Relaxed structures: TaPt2

In TaPt2, every Ta atom was replaced by Nb, Mo or W. Each began in the structure of TaPt2, and the atoms and the lattice relaxed within its symmetry.

TaPt2 (I4/mmm), relaxed in optB86b-vdW (VASP):
{"group": "I4/mmm", "cell": {"a": 3.395, "c": 8.45}, "sites": [["Pt", "4e", 0, 0, 0.3379], ["Ta", "2a", 0, 0, 0]]}

TaPt2 (I4/mmm), relaxed in GAM (VASP):
{"group": "I4/mmm", "cell": {"a": 3.374, "c": 8.648}, "sites": [["Pt", "4e", 0, 0, 0.3383], ["Ta", "2a", 0, 0, 0]]}

TaPt2 (I4/mmm), relaxed in SCAN (VASP):
{"group": "I4/mmm", "cell": {"a": 3.366, "c": 8.327}, "sites": [["Pt", "4e", 0, 0, 0.3377], ["Ta", "2a", 0, 0, 0]]}

TaPt2 (I4/mmm), relaxed in rev-vdW-DF2 (CP2K):
{"group": "I4/mmm", "cell": {"a": 3.394, "c": 8.448}, "sites": [["Pt", "4e", 0, 0, 0.338], ["Ta", "2a", 0, 0, 0]]}

NbPt2 (I4/mmm), relaxed in optB86b-vdW (VASP):
{"group": "I4/mmm", "cell": {"a": 3.398, "c": 8.438}, "sites": [["Nb", "2a", 0, 0, 0], ["Pt", "4e", 0, 0, 0.3374]]}

NbPt2 (I4/mmm), relaxed in GAM (VASP):
{"group": "I4/mmm", "cell": {"a": 3.387, "c": 8.638}, "sites": [["Nb", "2a", 0, 0, 0], ["Pt", "4e", 0, 0, 0.3375]]}

NbPt2 (I4/mmm), relaxed in SCAN (VASP):
{"group": "I4/mmm", "cell": {"a": 3.388, "c": 8.344}, "sites": [["Nb", "2a", 0, 0, 0], ["Pt", "4e", 0, 0, 0.3366]]}

NbPt2 (I4/mmm), relaxed in HSE06 (our DFT code):
{"group": "I4/mmm", "cell": {"a": 3.385, "c": 8.401}, "sites": [["Nb", "2a", 0, 0, 0], ["Pt", "4e", 0, 0, 0.3376]]}

NbPt2 (I4/mmm), relaxed in rev-vdW-DF2 (CP2K):
{"group": "I4/mmm", "cell": {"a": 3.404, "c": 8.444}, "sites": [["Nb", "2a", 0, 0, 0], ["Pt", "4e", 0, 0, 0.3371]]}

MoPt2 (I4/mmm), unstable to distortion according to a learned potential, relaxed in optB86b-vdW (VASP):
{"group": "I4/mmm", "cell": {"a": 3.355, "c": 8.28}, "sites": [["Mo", "2a", 0, 0, 0], ["Pt", "4e", 0, 0, 0.3342]]}

MoPt2 (I4/mmm), unstable to distortion according to a learned potential, relaxed in GAM (VASP):
{"group": "I4/mmm", "cell": {"a": 3.338, "c": 8.467}, "sites": [["Mo", "2a", 0, 0, 0], ["Pt", "4e", 0, 0, 0.3346]]}

MoPt2 (I4/mmm), unstable to distortion according to a learned potential, relaxed in SCAN (VASP):
{"group": "I4/mmm", "cell": {"a": 3.33, "c": 8.149}, "sites": [["Mo", "2a", 0, 0, 0], ["Pt", "4e", 0, 0, 0.3335]]}

MoPt2 (I4/mmm), unstable to distortion according to a learned potential, relaxed in HSE06 (our DFT code):
{"group": "I4/mmm", "cell": {"a": 3.339, "c": 8.208}, "sites": [["Mo", "2a", 0, 0, 0], ["Pt", "4e", 0, 0, 0.3341]]}

MoPt2 (I4/mmm), unstable to distortion according to a learned potential, relaxed in rev-vdW-DF2 (CP2K):
{"group": "I4/mmm", "cell": {"a": 3.36, "c": 8.291}, "sites": [["Mo", "2a", 0, 0, 0], ["Pt", "4e", 0, 0, 0.3341]]}

WPt2 (I4/mmm), unstable to distortion according to a learned potential, relaxed in optB86b-vdW (VASP):
{"group": "I4/mmm", "cell": {"a": 3.36, "c": 8.283}, "sites": [["Pt", "4e", 0, 0, 0.3341], ["W", "2a", 0, 0, 0]]}

WPt2 (I4/mmm), unstable to distortion according to a learned potential, relaxed in GAM (VASP):
{"group": "I4/mmm", "cell": {"a": 3.334, "c": 8.449}, "sites": [["Pt", "4e", 0, 0, 0.3345], ["W", "2a", 0, 0, 0]]}

WPt2 (I4/mmm), unstable to distortion according to a learned potential, relaxed in SCAN (VASP):
{"group": "I4/mmm", "cell": {"a": 3.325, "c": 8.12}, "sites": [["Pt", "4e", 0, 0, 0.334], ["W", "2a", 0, 0, 0]]}

WPt2 (I4/mmm), unstable to distortion according to a learned potential, relaxed in HSE06 (our DFT code):
{"group": "I4/mmm", "cell": {"a": 3.347, "c": 8.211}, "sites": [["Pt", "4e", 0, 0, 0.3339], ["W", "2a", 0, 0, 0]]}

WPt2 (I4/mmm), unstable to distortion according to a learned potential, relaxed in rev-vdW-DF2 (CP2K):
{"group": "I4/mmm", "cell": {"a": 3.363, "c": 8.281}, "sites": [["Pt", "4e", 0, 0, 0.3343], ["W", "2a", 0, 0, 0]]}

MoPt2 (I4/mmm), held on the lattice of TaPt2, relaxed in optB86b-vdW (VASP):
{"group": "I4/mmm", "cell": {"a": 3.395, "c": 8.45}, "sites": [["Mo", "2a", 0, 0, 0], ["Pt", "4e", 0, 0, 0.335]]}

MoPt2 (I4/mmm), held on the lattice of TaPt2, relaxed in GAM (VASP):
{"group": "I4/mmm", "cell": {"a": 3.374, "c": 8.648}, "sites": [["Mo", "2a", 0, 0, 0], ["Pt", "4e", 0, 0, 0.3353]]}

MoPt2 (I4/mmm), held on the lattice of TaPt2, relaxed in SCAN (VASP):
{"group": "I4/mmm", "cell": {"a": 3.366, "c": 8.326}, "sites": [["Mo", "2a", 0, 0, 0], ["Pt", "4e", 0, 0, 0.3344]]}

MoPt2 (I4/mmm), held on the lattice of TaPt2, relaxed in HSE06 (our DFT code):
{"group": "I4/mmm", "cell": {"a": 3.377, "c": 8.445}, "sites": [["Mo", "2a", 0, 0, 0], ["Pt", "4e", 0, 0, 0.3354]]}

MoPt2 (I4/mmm), held on the lattice of TaPt2, relaxed in rev-vdW-DF2 (CP2K):
{"group": "I4/mmm", "cell": {"a": 3.394, "c": 8.448}, "sites": [["Mo", "2a", 0, 0, 0], ["Pt", "4e", 0, 0, 0.3349]]}
